Relaxed structures: WTe2

In WTe2, a fraction x of the Te atoms was replaced by S. Every composition used one cell of 12 atoms with 8 of these sites, and the atoms and the lattice relaxed.

WTe2 (Pmn21), relaxed in r2SCAN+D3(BJ):
{"group": "Pmn2_1", "cell": {"a": 3.499, "b": 6.271, "c": 14.253}, "sites": [["Te", "2a", 0, 0.1971, 0.3908], ["Te", "2a", 0, 0.3092, 0.8471], ["Te", "2a", 0, 0.6553, 0.0947], ["Te", "2a", 0, 0.8498, 0.6385], ["W", "2a", 0, 0.0515, 0.0005], ["W", "2a", 0, 0.5931, 0.4852]]}

WTe2 (Pmn21), relaxed in HSE06+D3(BJ):
{"group": "Pmn2_1", "cell": {"a": 3.435, "b": 6.183, "c": 13.421}, "sites": [["Te", "2a", 0, 0.2109, 0.3857], ["Te", "2a", 0, 0.2959, 0.8386], ["Te", "2a", 0, 0.6439, 0.0998], ["Te", "2a", 0, 0.8591, 0.6471], ["W", "2a", 0, 0.0385, 0.001], ["W", "2a", 0, 0.605, 0.4847]]}

W4Te7S (Pm), relaxed in r2SCAN+D3(BJ):
{"group": "Pm", "cell": {"a": 6.164, "b": 3.457, "c": 14.152, "beta": 90.93}, "sites": [["S", "1a", 0.1765, 0, 0.4069], ["Te", "1a", 0.3136, 0, 0.8485], ["Te", "1a", 0.6696, 0, 0.0992], ["Te", "1a", 0.8481, 0, 0.6284], ["Te", "1b", 0.1663, 0.5, 0.1455], ["Te", "1b", 0.3419, 0.5, 0.5946], ["Te", "1b", 0.6706, 0.5, 0.3382], ["Te", "1b", 0.8091, 0.5, 0.8917], ["W", "1a", 0.062, 0, 0.0045], ["W", "1a", 0.573, 0, 0.4784], ["W", "1b", 0.417, 0.5, 0.9888], ["W", "1b", 0.9524, 0.5, 0.489]]}

W4Te7S (Pm), relaxed in rVV10:
{"group": "Pm", "cell": {"a": 6.258, "b": 3.515, "c": 14.226, "beta": 90.78}, "sites": [["S", "1a", 0.1762, 0, 0.4058], ["Te", "1a", 0.3142, 0, 0.8464], ["Te", "1a", 0.6687, 0, 0.1004], ["Te", "1a", 0.8473, 0, 0.6302], ["Te", "1b", 0.166, 0.5, 0.1483], ["Te", "1b", 0.3421, 0.5, 0.5959], ["Te", "1b", 0.6706, 0.5, 0.3359], ["Te", "1b", 0.8102, 0.5, 0.8905], ["W", "1a", 0.063, 0, 0.005], ["W", "1a", 0.5737, 0, 0.4778], ["W", "1b", 0.4159, 0.5, 0.9888], ["W", "1b", 0.9521, 0.5, 0.4887]]}

W4Te7S (Pm), relaxed in HSE06+D3(BJ):
{"group": "Pm", "cell": {"a": 6.078, "b": 3.397, "c": 13.286, "beta": 92.14}, "sites": [["S", "1a", 0.1861, 0, 0.4006], ["Te", "1a", 0.2949, 0, 0.8404], ["Te", "1a", 0.6643, 0, 0.104], ["Te", "1a", 0.8619, 0, 0.6367], ["Te", "1b", 0.1653, 0.5, 0.1562], ["Te", "1b", 0.3571, 0.5, 0.6], ["Te", "1b", 0.6769, 0.5, 0.3286], ["Te", "1b", 0.7918, 0.5, 0.8865], ["W", "1a", 0.0509, 0, 0.0059], ["W", "1a", 0.582, 0, 0.4766], ["W", "1b", 0.4057, 0.5, 0.9891], ["W", "1b", 0.9629, 0.5, 0.4891]]}

W4Te3S5 (Pm), relaxed in r2SCAN+D3(BJ):
{"group": "Pm", "cell": {"a": 5.94, "b": 3.271, "c": 13.223, "beta": 92.93}, "sites": [["S", "1a", 0.2, 0, 0.4001], ["S", "1a", 0.2787, 0, 0.8752], ["S", "1a", 0.6476, 0, 0.0903], ["S", "1a", 0.8821, 0, 0.6145], ["S", "1b", 0.1471, 0.5, 0.1361], ["Te", "1b", 0.377, 0.5, 0.616], ["Te", "1b", 0.6857, 0.5, 0.3254], ["Te", "1b", 0.7742, 0.5, 0.8743], ["W", "1a", 0.033, 0, 0.0122], ["W", "1a", 0.5965, 0, 0.4801], ["W", "1b", 0.4017, 0.5, 0.9969], ["W", "1b", 0.9763, 0.5, 0.4927]]}

W4Te3S5 (Pm), relaxed in rVV10:
{"group": "Pm", "cell": {"a": 6.03, "b": 3.322, "c": 13.271, "beta": 92.8}, "sites": [["S", "1a", 0.2003, 0, 0.3991], ["S", "1a", 0.2784, 0, 0.8743], ["S", "1a", 0.6469, 0, 0.0911], ["S", "1a", 0.8818, 0, 0.6157], ["S", "1b", 0.1466, 0.5, 0.1382], ["Te", "1b", 0.3771, 0.5, 0.6183], ["Te", "1b", 0.6863, 0.5, 0.3227], ["Te", "1b", 0.7752, 0.5, 0.8722], ["W", "1a", 0.0327, 0, 0.013], ["W", "1a", 0.5967, 0, 0.4797], ["W", "1b", 0.4016, 0.5, 0.9972], ["W", "1b", 0.9766, 0.5, 0.4925]]}

W4Te3S5 (Pm), relaxed in HSE06+D3(BJ):
{"group": "Pm", "cell": {"a": 5.867, "b": 3.221, "c": 12.579, "beta": 92.95}, "sites": [["S", "1a", 0.209, 0, 0.3954], ["S", "1a", 0.2676, 0, 0.868], ["S", "1a", 0.6406, 0, 0.0933], ["S", "1a", 0.8909, 0, 0.6218], ["S", "1b", 0.1425, 0.5, 0.1427], ["Te", "1b", 0.3839, 0.5, 0.6218], ["Te", "1b", 0.6946, 0.5, 0.3195], ["Te", "1b", 0.765, 0.5, 0.8684], ["W", "1a", 0.0238, 0, 0.0127], ["W", "1a", 0.6041, 0, 0.4808], ["W", "1b", 0.3929, 0.5, 0.9956], ["W", "1b", 0.985, 0.5, 0.4937]]}

W4TeS7 (Pm), relaxed in r2SCAN+D3(BJ):
{"group": "Pm", "cell": {"a": 5.806, "b": 3.238, "c": 12.433, "beta": 93.52}, "sites": [["S", "1a", 0.2276, 0, 0.3824], ["S", "1a", 0.2541, 0, 0.8639], ["S", "1a", 0.6106, 0, 0.1025], ["S", "1a", 0.917, 0, 0.616], ["S", "1b", 0.1086, 0.5, 0.1379], ["S", "1b", 0.714, 0.5, 0.3377], ["S", "1b", 0.7521, 0.5, 0.8973], ["Te", "1b", 0.4132, 0.5, 0.6193], ["W", "1a", 0.6311, 0, 0.4698], ["W", "1a", 0.9866, 0, 0.0054], ["W", "1b", 0.0091, 0.5, 0.4851], ["W", "1b", 0.3761, 0.5, 0.9963]]}

W4TeS7 (Pm), relaxed in rVV10:
{"group": "Pm", "cell": {"a": 5.898, "b": 3.284, "c": 12.498, "beta": 93.66}, "sites": [["S", "1a", 0.229, 0, 0.3817], ["S", "1a", 0.2514, 0, 0.8623], ["S", "1a", 0.6086, 0, 0.1035], ["S", "1a", 0.919, 0, 0.6174], ["S", "1b", 0.1073, 0.5, 0.139], ["S", "1b", 0.7151, 0.5, 0.3363], ["S", "1b", 0.75, 0.5, 0.8959], ["Te", "1b", 0.4167, 0.5, 0.6217], ["W", "1a", 0.6329, 0, 0.4696], ["W", "1a", 0.9842, 0, 0.0051], ["W", "1b", 0.0115, 0.5, 0.4853], ["W", "1b", 0.3743, 0.5, 0.9961]]}

W4TeS7 (Pm), relaxed in HSE06+D3(BJ):
{"group": "Pm", "cell": {"a": 5.739, "b": 3.193, "c": 11.878, "beta": 93.19}, "sites": [["S", "1a", 0.2324, 0, 0.3782], ["S", "1a", 0.2517, 0, 0.8576], ["S", "1a", 0.6081, 0, 0.1064], ["S", "1a", 0.9165, 0, 0.6226], ["S", "1b", 0.1056, 0.5, 0.1434], ["S", "1b", 0.7202, 0.5, 0.3323], ["S", "1b", 0.7489, 0.5, 0.892], ["Te", "1b", 0.4142, 0.5, 0.6248], ["W", "1a", 0.6332, 0, 0.4696], ["W", "1a", 0.9832, 0, 0.0053], ["W", "1b", 0.0123, 0.5, 0.486], ["W", "1b", 0.3738, 0.5, 0.9955]]}

WS2 (Pmn21), relaxed in r2SCAN+D3(BJ):
{"group": "Pmn2_1", "cell": {"a": 3.235, "b": 5.694, "c": 11.954}, "sites": [["S", "2a", 0, 0.2116, 0.385], ["S", "2a", 0, 0.2955, 0.8496], ["S", "2a", 0, 0.6212, 0.1007], ["S", "2a", 0, 0.8845, 0.6359], ["W", "2a", 0, 0.0083, 0.9984], ["W", "2a", 0, 0.5983, 0.4873]]}

WS2 (Pmn21), relaxed in rVV10:
{"group": "Pmn2_1", "cell": {"a": 3.277, "b": 5.783, "c": 12.037}, "sites": [["S", "2a", 0, 0.2107, 0.3838], ["S", "2a", 0, 0.296, 0.8485], ["S", "2a", 0, 0.622, 0.1018], ["S", "2a", 0, 0.8833, 0.6371], ["W", "2a", 0, 0.0086, 0.9984], ["W", "2a", 0, 0.5971, 0.4873]]}

WS2 (Pmn21), relaxed in HSE06+D3(BJ):
{"group": "Pmn2_1", "cell": {"a": 3.192, "b": 5.629, "c": 11.472}, "sites": [["S", "2a", 0, 0.2165, 0.3806], ["S", "2a", 0, 0.2914, 0.844], ["S", "2a", 0, 0.6185, 0.105], ["S", "2a", 0, 0.8872, 0.6415], ["W", "2a", 0, 0.0042, 0.9988], ["W", "2a", 0, 0.6018, 0.4869]]}
